Relaxed structures: Sc2MnS4

In Sc2MnS4, one S atom in 16 (4-fold site) was replaced by N, Cl or As. All runs used one cell of 28 atoms, in which the atoms and the lattice relaxed.

N substituting for S (4-fold site) in Sc2MnS4 (C2/m), 1 in 16, spin-polarized, relaxed in r2SCAN:
28
Lattice="0 -7.3453 0 3.0362 -3.6726 -5.5642 10.4392 3.6726 5.4702" pbc="T T T"
Mn 2.947 -7.345 -4.992
Sc 5.755 -7.345 -4.068
S 3.356 -3.673 -3.306
N 3.823 -7.345 -3.129
S 6.451 -5.494 -2.535
S 6.451 -1.851 -2.535
Sc 3.933 -5.728 -1.855
Sc 3.933 -1.618 -1.855
Sc 10.67 -7.345 -1.538
S 1.817 -5.553 -0.228
S 1.817 -1.792 -0.228
S 8.56 -7.345 -0.135
Mn 6.626 -5.423 -0.055
S 4.786 -3.673 -0.103
S 8.612 -3.673 -0.091
Mn 6.626 -1.922 -0.055
Mn 0.082 -7.345 -0.042
S 4.906 0 -0.009
S 11.653 -5.526 0.15
S 11.653 -1.819 0.15
Sc 2.835 0 1.426
Sc 9.465 -5.566 1.529
Sc 9.465 -1.779 1.529
S 7.043 -5.509 2.436
S 7.043 -1.837 2.436
S 10.11 -3.673 3.136
S 10.095 0 3.15
Sc 7.709 0 4.03

N substituting for S (4-fold site) in Sc2MnS4 (C2/m), 1 in 16, spin-polarized, relaxed in PBEsol:
28
Lattice="0 -7.2017 0 2.9992 -3.6008 -5.4823 10.182 3.6008 5.3187" pbc="T T T"
Mn 2.923 -7.202 -4.939
Sc 5.65 -7.202 -4.022
S 3.256 -3.601 -3.244
N 3.732 -7.202 -3.11
S 6.358 -5.381 -2.475
S 6.358 -1.821 -2.475
Sc 3.857 -5.6 -1.814
Sc 3.857 -1.602 -1.814
Sc 10.469 -7.202 -1.568
S 8.328 -7.202 -0.227
S 1.757 -5.426 -0.231
S 8.375 -3.601 -0.186
S 1.757 -1.776 -0.231
Mn 6.5 -5.331 -0.091
S 4.737 -3.601 -0.087
Mn 6.5 -1.871 -0.091
Mn 0.064 -7.202 -0.036
S 4.827 0 0.007
S 11.421 -5.418 0.086
S 11.421 -1.784 0.086
Sc 9.238 -5.449 1.433
Sc 9.238 -1.753 1.433
Sc 2.732 0 1.387
S 6.831 -5.4 2.306
S 6.831 -1.801 2.306
S 9.911 -3.601 3.015
S 9.896 0 3.057
Sc 7.53 0 3.913

Cl substituting for S (4-fold site) in Sc2MnS4 (C2/m), 1 in 16, spin-polarized, relaxed in r2SCAN:
28
Lattice="0 -7.3313 0 2.9662 -3.6657 -5.6905 10.5213 3.6657 5.7672" pbc="T T T"
Sc 5.777 -7.331 -4.096
Sc 5.709 -3.666 -4.049
Cl 3.25 -7.331 -3.073
S 3.302 -3.666 -3.102
S 6.348 -5.515 -2.455
S 6.348 -1.817 -2.455
Sc 3.992 -5.44 -1.439
Sc 3.992 -1.892 -1.439
S 8.612 -7.331 -0.078
S 8.593 -3.666 -0.091
S 1.819 -5.477 -0.034
Mn 6.769 -5.529 0.039
S 1.819 -1.855 -0.034
Mn 6.769 -1.802 0.039
S 11.666 -5.476 0.13
S 11.666 -1.855 0.13
Mn 13.453 0 0.1
S 4.91 -3.666 0.191
S 4.866 0 0.152
Sc 9.527 -5.476 1.585
Sc 9.527 -1.855 1.585
S 7.109 -5.491 2.532
S 7.109 -1.84 2.532
S 10.177 0 3.149
S 10.183 -3.666 3.225
Sc 7.764 -3.666 4.141
Sc 7.738 0 4.124
Mn 10.555 0 5.529

Cl substituting for S (4-fold site) in Sc2MnS4 (C2/m), 1 in 16, spin-polarized, relaxed in PBEsol:
28
Lattice="0 -7.1902 0 2.9346 -3.5951 -5.5995 10.2516 3.5951 5.5929" pbc="T T T"
Sc 5.664 -7.19 -4.063
Sc 5.604 -3.595 -4.018
Cl 3.171 -7.19 -3.053
S 3.214 -3.595 -3.096
S 6.264 -5.409 -2.422
S 6.264 -1.781 -2.422
Sc 3.926 -5.34 -1.435
Sc 3.926 -1.85 -1.435
S 8.377 -7.19 -0.151
S 8.359 -3.595 -0.171
S 1.753 -5.373 -0.074
S 1.753 -1.817 -0.074
Mn 6.616 -5.419 0.003
Mn 6.616 -1.771 0.003
Mn 13.16 0 0.008
S 11.434 -5.371 0.086
S 11.434 -1.819 0.086
S 4.8 0 0.142
S 4.838 -3.595 0.182
Sc 9.284 -5.371 1.487
Sc 9.284 -1.819 1.487
S 6.89 -5.386 2.418
S 6.89 -1.805 2.418
S 9.967 -3.595 3.131
S 9.97 0 3.051
Sc 7.572 -3.595 4.029
Sc 7.551 0 4.01
Mn 10.276 0 5.372

As substituting for S (4-fold site) in Sc2MnS4 (C2/m), 1 in 16, spin-polarized, relaxed in r2SCAN:
28
Lattice="0 -7.3762 0 3.0046 -3.6881 -5.6658 10.5199 3.6881 5.6714" pbc="T T T"
Mn 3.003 -3.688 -5.656
Sc 5.809 -7.376 -4.071
Sc 5.792 -3.688 -4.082
As 3.166 -7.376 -3.247
S 3.366 -3.688 -3.19
S 6.424 -5.522 -2.485
S 6.424 -1.855 -2.485
Sc 3.978 -5.504 -1.571
Sc 3.978 -1.872 -1.571
S 8.647 -7.376 -0.074
S 1.835 -5.513 -0.1
S 8.638 -3.688 -0.081
S 1.835 -1.863 -0.1
Mn 6.761 -5.529 -0.001
Mn 0.045 -3.688 -0.022
Mn 6.761 -1.847 -0.001
S 11.678 -5.522 0.101
S 4.919 -3.688 0.112
S 11.678 -1.854 0.101
S 4.88 0 0.077
Sc 9.568 -5.526 1.587
Sc 9.568 -1.85 1.587
S 7.126 -5.538 2.493
S 7.126 -1.838 2.493
S 10.165 -3.688 3.19
S 10.189 0 3.212
Sc 7.729 -3.688 4.088
Sc 7.734 0 4.105

As substituting for S (4-fold site) in Sc2MnS4 (C2/m), 1 in 16, spin-polarized, relaxed in PBEsol:
28
Lattice="0 -7.2098 0 2.9676 -3.6049 -5.5831 10.2354 3.6049 5.5065" pbc="T T T"
Sc 5.664 -7.21 -4.065
Sc 5.657 -3.605 -4.052
As 3.041 -7.21 -3.237
S 3.256 -3.605 -3.169
S 6.312 -5.407 -2.451
S 6.312 -1.802 -2.451
Sc 3.905 -5.384 -1.536
Sc 3.905 -1.826 -1.536
S 8.412 -7.21 -0.16
S 8.4 -3.605 -0.165
S 1.751 -5.396 -0.137
S 1.751 -1.814 -0.137
Mn 13.189 0 -0.065
Mn 6.61 -5.406 -0.05
Mn 0.037 -3.605 -0.013
Mn 6.61 -1.803 -0.05
S 11.444 -5.4 0.052
S 4.833 -3.605 0.113
S 11.444 -1.81 0.052
S 4.811 0 0.09
Sc 9.321 -5.404 1.49
Sc 9.321 -1.806 1.49
S 6.906 -5.414 2.371
S 6.906 -1.796 2.371
S 9.967 -3.605 3.091
S 9.979 0 3.121
Sc 7.542 -3.605 3.969
Sc 7.551 0 3.99
